Relaxed structures: CsRbBr2F2

Hydrostatic pressure was applied to CsRbBr2F2. The atoms and the lattice relaxed at each pressure.

CsRbBr2F2 (I4mm), relaxed in optPBE-vdW (VASP):
{"group": "I4mm", "cell": {"a": 4.204, "c": 20.181}, "sites": [["Br", "2a", 0, 0, 0.2686], ["Br", "2a", 0, 0, 0.3889], ["Cs", "2a", 0, 0, 0.0016], ["F", "2a", 0, 0, 0.1495], ["F", "2a", 0, 0, 0.5231], ["Rb", "2a", 0, 0, 0.6596]]}

CsRbBr2F2 (I4mm), relaxed in B3LYP+SOC (our DFT code):
{"group": "I4mm", "cell": {"a": 4.274, "c": 20.505}, "sites": [["Br", "2a", 0, 0, 0.2689], ["Br", "2a", 0, 0, 0.3852], ["Cs", "2a", 0, 0, 0.0043], ["F", "2a", 0, 0, 0.1523], ["F", "2a", 0, 0, 0.5239], ["Rb", "2a", 0, 0, 0.6566]]}

CsRbBr2F2 (I4mm), relaxed in LDA (CP2K):
{"group": "I4mm", "cell": {"a": 4.056, "c": 19.337}, "sites": [["Br", "2a", 0, 0, 0.2676], ["Br", "2a", 0, 0, 0.3923], ["Cs", "2a", 0, 0, 0.0012], ["F", "2a", 0, 0, 0.1477], ["F", "2a", 0, 0, 0.522], ["Rb", "2a", 0, 0, 0.6604]]}

CsRbBr2F2 (I4mm), at 1 GPa, relaxed in r2SCAN (our DFT code):
{"group": "I4mm", "cell": {"a": 4.104, "c": 19.742}, "sites": [["Br", "2a", 0, 0, 0.2685], ["Br", "2a", 0, 0, 0.3889], ["Cs", "2a", 0, 0, 0.0015], ["F", "2a", 0, 0, 0.1495], ["F", "2a", 0, 0, 0.5231], ["Rb", "2a", 0, 0, 0.6598]]}

CsRbBr2F2 (I4mm), at 1 GPa, relaxed in PBEsol (our DFT code):
{"group": "I4mm", "cell": {"a": 4.085, "c": 19.38}, "sites": [["Br", "2a", 0, 0, 0.2684], ["Br", "2a", 0, 0, 0.3913], ["Cs", "2a", 0, 0, 0.0001], ["F", "2a", 0, 0, 0.1483], ["F", "2a", 0, 0, 0.522], ["Rb", "2a", 0, 0, 0.6612]]}

CsRbBr2F2 (I4mm), at 1 GPa, relaxed in optPBE-vdW (VASP):
{"group": "I4mm", "cell": {"a": 4.13, "c": 19.995}, "sites": [["Br", "2a", 0, 0, 0.2684], ["Br", "2a", 0, 0, 0.3893], ["Cs", "2a", 0, 0, 0.0012], ["F", "2a", 0, 0, 0.1488], ["F", "2a", 0, 0, 0.5235], ["Rb", "2a", 0, 0, 0.6601]]}

CsRbBr2F2 (I4mm), at 1 GPa, relaxed in HSE06 (our DFT code):
{"group": "I4mm", "cell": {"a": 4.137, "c": 19.883}, "sites": [["Br", "2a", 0, 0, 0.2693], ["Br", "2a", 0, 0, 0.387], ["Cs", "2a", 0, 0, 0.0022], ["F", "2a", 0, 0, 0.1513], ["F", "2a", 0, 0, 0.523], ["Rb", "2a", 0, 0, 0.6586]]}

CsRbBr2F2 (I4mm), at 1 GPa, relaxed in B3LYP+SOC (our DFT code):
{"group": "I4mm", "cell": {"a": 4.183, "c": 20.239}, "sites": [["Br", "2a", 0, 0, 0.2692], ["Br", "2a", 0, 0, 0.3866], ["Cs", "2a", 0, 0, 0.0035], ["F", "2a", 0, 0, 0.1512], ["F", "2a", 0, 0, 0.5234], ["Rb", "2a", 0, 0, 0.6574]]}

CsRbBr2F2 (I4mm), at 1 GPa, relaxed in LDA (CP2K):
{"group": "I4mm", "cell": {"a": 4.0, "c": 19.225}, "sites": [["Br", "2a", 0, 0, 0.2673], ["Br", "2a", 0, 0, 0.3922], ["Cs", "2a", 0, 0, 0.001], ["F", "2a", 0, 0, 0.1473], ["F", "2a", 0, 0, 0.5226], ["Rb", "2a", 0, 0, 0.6608]]}

CsRbBr2F2 (I4mm), at 2 GPa, relaxed in r2SCAN (our DFT code):
{"group": "I4mm", "cell": {"a": 4.045, "c": 19.604}, "sites": [["Br", "2a", 0, 0, 0.2682], ["Br", "2a", 0, 0, 0.389], ["Cs", "2a", 0, 0, 0.0012], ["F", "2a", 0, 0, 0.1489], ["F", "2a", 0, 0, 0.5236], ["Rb", "2a", 0, 0, 0.6603]]}

CsRbBr2F2 (I4mm), at 2 GPa, relaxed in PBEsol (our DFT code):
{"group": "I4mm", "cell": {"a": 4.023, "c": 19.26}, "sites": [["Br", "2a", 0, 0, 0.2681], ["Br", "2a", 0, 0, 0.3913], ["Cs", "2a", 0, 0, 0.9999], ["F", "2a", 0, 0, 0.1478], ["F", "2a", 0, 0, 0.5227], ["Rb", "2a", 0, 0, 0.6616]]}

CsRbBr2F2 (I4mm), at 2 GPa, relaxed in optPBE-vdW (VASP):
{"group": "I4mm", "cell": {"a": 4.07, "c": 19.837}, "sites": [["Br", "2a", 0, 0, 0.2681], ["Br", "2a", 0, 0, 0.3896], ["Cs", "2a", 0, 0, 0.0009], ["F", "2a", 0, 0, 0.1482], ["F", "2a", 0, 0, 0.524], ["Rb", "2a", 0, 0, 0.6605]]}

CsRbBr2F2 (I4mm), at 2 GPa, relaxed in HSE06 (our DFT code):
{"group": "I4mm", "cell": {"a": 4.072, "c": 19.706}, "sites": [["Br", "2a", 0, 0, 0.2691], ["Br", "2a", 0, 0, 0.3876], ["Cs", "2a", 0, 0, 0.0017], ["F", "2a", 0, 0, 0.1505], ["F", "2a", 0, 0, 0.5232], ["Rb", "2a", 0, 0, 0.6592]]}

CsRbBr2F2 (I4mm), at 2 GPa, relaxed in B3LYP+SOC (our DFT code):
{"group": "I4mm", "cell": {"a": 4.114, "c": 20.045}, "sites": [["Br", "2a", 0, 0, 0.2691], ["Br", "2a", 0, 0, 0.3872], ["Cs", "2a", 0, 0, 0.003], ["F", "2a", 0, 0, 0.1504], ["F", "2a", 0, 0, 0.5236], ["Rb", "2a", 0, 0, 0.6581]]}

CsRbBr2F2 (I4mm), at 2 GPa, relaxed in LDA (CP2K):
{"group": "I4mm", "cell": {"a": 3.953, "c": 19.122}, "sites": [["Br", "2a", 0, 0, 0.2671], ["Br", "2a", 0, 0, 0.3922], ["Cs", "2a", 0, 0, 0.0008], ["F", "2a", 0, 0, 0.1469], ["F", "2a", 0, 0, 0.5231], ["Rb", "2a", 0, 0, 0.6611]]}

CsRbBr2F2 (I4mm), at 3 GPa, relaxed in r2SCAN (our DFT code):
{"group": "I4mm", "cell": {"a": 3.996, "c": 19.481}, "sites": [["Br", "2a", 0, 0, 0.2679], ["Br", "2a", 0, 0, 0.3891], ["Cs", "2a", 0, 0, 0.0009], ["F", "2a", 0, 0, 0.1484], ["F", "2a", 0, 0, 0.5242], ["Rb", "2a", 0, 0, 0.6607]]}

CsRbBr2F2 (I4mm), at 3 GPa, relaxed in PBEsol (our DFT code):
{"group": "I4mm", "cell": {"a": 3.972, "c": 19.15}, "sites": [["Br", "2a", 0, 0, 0.2677], ["Br", "2a", 0, 0, 0.3913], ["Cs", "2a", 0, 0, 0.9996], ["F", "2a", 0, 0, 0.1474], ["F", "2a", 0, 0, 0.5233], ["Rb", "2a", 0, 0, 0.6619]]}

CsRbBr2F2 (I4mm), at 3 GPa, relaxed in optPBE-vdW (VASP):
{"group": "I4mm", "cell": {"a": 4.021, "c": 19.699}, "sites": [["Br", "2a", 0, 0, 0.2678], ["Br", "2a", 0, 0, 0.3897], ["Cs", "2a", 0, 0, 0.0006], ["F", "2a", 0, 0, 0.1476], ["F", "2a", 0, 0, 0.5246], ["Rb", "2a", 0, 0, 0.661]]}

CsRbBr2F2 (I4mm), at 3 GPa, relaxed in HSE06 (our DFT code):
{"group": "I4mm", "cell": {"a": 4.018, "c": 19.558}, "sites": [["Br", "2a", 0, 0, 0.2689], ["Br", "2a", 0, 0, 0.3879], ["Cs", "2a", 0, 0, 0.0013], ["F", "2a", 0, 0, 0.1499], ["F", "2a", 0, 0, 0.5236], ["Rb", "2a", 0, 0, 0.6598]]}

CsRbBr2F2 (I4mm), at 3 GPa, relaxed in B3LYP+SOC (our DFT code):
{"group": "I4mm", "cell": {"a": 4.058, "c": 19.882}, "sites": [["Br", "2a", 0, 0, 0.2688], ["Br", "2a", 0, 0, 0.3876], ["Cs", "2a", 0, 0, 0.0025], ["F", "2a", 0, 0, 0.1498], ["F", "2a", 0, 0, 0.5239], ["Rb", "2a", 0, 0, 0.6586]]}

CsRbBr2F2 (I4mm), at 3 GPa, relaxed in LDA (CP2K):
{"group": "I4mm", "cell": {"a": 3.914, "c": 19.03}, "sites": [["Br", "2a", 0, 0, 0.2668], ["Br", "2a", 0, 0, 0.3921], ["Cs", "2a", 0, 0, 0.0006], ["F", "2a", 0, 0, 0.1466], ["F", "2a", 0, 0, 0.5238], ["Rb", "2a", 0, 0, 0.6614]]}

CsRbBr2F2 (I4mm), at 4 GPa, relaxed in r2SCAN (our DFT code):
{"group": "I4mm", "cell": {"a": 3.955, "c": 19.371}, "sites": [["Br", "2a", 0, 0, 0.2677], ["Br", "2a", 0, 0, 0.3892], ["Cs", "2a", 0, 0, 0.0006], ["F", "2a", 0, 0, 0.148], ["F", "2a", 0, 0, 0.5247], ["Rb", "2a", 0, 0, 0.6611]]}

CsRbBr2F2 (I4mm), at 4 GPa, relaxed in PBEsol (our DFT code):
{"group": "I4mm", "cell": {"a": 3.929, "c": 19.051}, "sites": [["Br", "2a", 0, 0, 0.2674], ["Br", "2a", 0, 0, 0.3913], ["Cs", "2a", 0, 0, 0.9994], ["F", "2a", 0, 0, 0.1469], ["F", "2a", 0, 0, 0.524], ["Rb", "2a", 0, 0, 0.6623]]}

CsRbBr2F2 (I4mm), at 4 GPa, relaxed in optPBE-vdW (VASP):
{"group": "I4mm", "cell": {"a": 3.978, "c": 19.577}, "sites": [["Br", "2a", 0, 0, 0.2675], ["Br", "2a", 0, 0, 0.3898], ["Cs", "2a", 0, 0, 0.0003], ["F", "2a", 0, 0, 0.1472], ["F", "2a", 0, 0, 0.5252], ["Rb", "2a", 0, 0, 0.6613]]}

CsRbBr2F2 (I4mm), at 4 GPa, relaxed in r2SCAN+D3(BJ) (our DFT code):
{"group": "I4mm", "cell": {"a": 3.932, "c": 19.312}, "sites": [["Br", "2a", 0, 0, 0.2675], ["Br", "2a", 0, 0, 0.3892], ["Cs", "2a", 0, 0, 0.0004], ["F", "2a", 0, 0, 0.1477], ["F", "2a", 0, 0, 0.5251], ["Rb", "2a", 0, 0, 0.6614]]}

CsRbBr2F2 (I4mm), at 4 GPa, relaxed in HSE06 (our DFT code):
{"group": "I4mm", "cell": {"a": 3.973, "c": 19.429}, "sites": [["Br", "2a", 0, 0, 0.2686], ["Br", "2a", 0, 0, 0.3881], ["Cs", "2a", 0, 0, 0.0009], ["F", "2a", 0, 0, 0.1493], ["F", "2a", 0, 0, 0.5241], ["Rb", "2a", 0, 0, 0.6603]]}

CsRbBr2F2 (I4mm), at 4 GPa, relaxed in B3LYP+SOC (our DFT code):
{"group": "I4mm", "cell": {"a": 4.013, "c": 19.731}, "sites": [["Br", "2a", 0, 0, 0.2686], ["Br", "2a", 0, 0, 0.388], ["Cs", "2a", 0, 0, 0.0021], ["F", "2a", 0, 0, 0.1492], ["F", "2a", 0, 0, 0.5242], ["Rb", "2a", 0, 0, 0.6591]]}

CsRbBr2F2 (I4mm), at 4 GPa, relaxed in LDA (CP2K):
{"group": "I4mm", "cell": {"a": 3.879, "c": 18.945}, "sites": [["Br", "2a", 0, 0, 0.2666], ["Br", "2a", 0, 0, 0.392], ["Cs", "2a", 0, 0, 0.0003], ["F", "2a", 0, 0, 0.1463], ["F", "2a", 0, 0, 0.5243], ["Rb", "2a", 0, 0, 0.6617]]}
